Relaxed structures: Co3Si

In Co3Si, the spins of the Co atoms were started parallel, alternating in sign from one plane of Co to the next, or absent. The atoms, the lattice and the sizes of the moments relaxed in each state.

Co3Si (P63/mmc), spins ferromagnetic, relaxed in PBEsol (Quantum ESPRESSO):
{"group": "P6_3/mmc", "cell": {"a": 4.919, "c": 3.93}, "sites": [["Co", "6h", 0.1679, 0.3358, 0.75], ["Si", "2c", "1/3", "2/3", 0.25]]}

Co3Si (P63/mmc), spins alternating (0001) planes, relaxed in PBEsol (Quantum ESPRESSO):
{"group": "P6_3/mmc", "cell": {"a": 4.886, "c": 3.903}, "sites": [["Co", "6h", 0.1663, 0.3327, 0.75], ["Si", "2c", "1/3", "2/3", 0.25]]}

Co3Si (P63/mmc), no spin, relaxed in PBEsol (Quantum ESPRESSO):
{"group": "P6_3/mmc", "cell": {"a": 4.886, "c": 3.903}, "sites": [["Co", "6h", 0.1663, 0.3327, 0.75], ["Si", "2c", "1/3", "2/3", 0.25]]}
